Relaxed structures: Ti2CO

In Ti2CO, one C atom in 7 was replaced by N or P. All runs used one cell of 28 atoms, in which the atoms and the lattice relaxed.

N substituting for C in Ti2CO (R-3m), 1 in 7, relaxed in PBEsol (Quantum ESPRESSO):
{"group": "R-3", "cell": {"a": 7.936, "c": 14.988}, "sites": [["C", "18f", 0.0479, 0.2384, 0.1665], ["N", "3b", 0, 0, 0.5], ["O", "3a", 0, 0, 0], ["O", "18f", 0.0456, 0.2373, 0.6669], ["Ti", "6c", 0, 0, 0.2428], ["Ti", "18f", 0.0481, 0.2387, 0.4244], ["Ti", "18f", 0.0486, 0.2383, 0.91]]}

P substituting for C in Ti2CO (R-3m), 1 in 7, relaxed in PBEsol (Quantum ESPRESSO):
{"group": "R-3", "cell": {"a": 8.086, "c": 15.118}, "sites": [["C", "18f", 0.0457, 0.2352, 0.168], ["O", "3a", 0, 0, 0], ["O", "18f", 0.056, 0.2436, 0.6667], ["P", "3b", 0, 0, 0.5], ["Ti", "6c", 0, 0, 0.2434], ["Ti", "18f", 0.0469, 0.2354, 0.909], ["Ti", "18f", 0.0486, 0.2628, 0.4201]]}
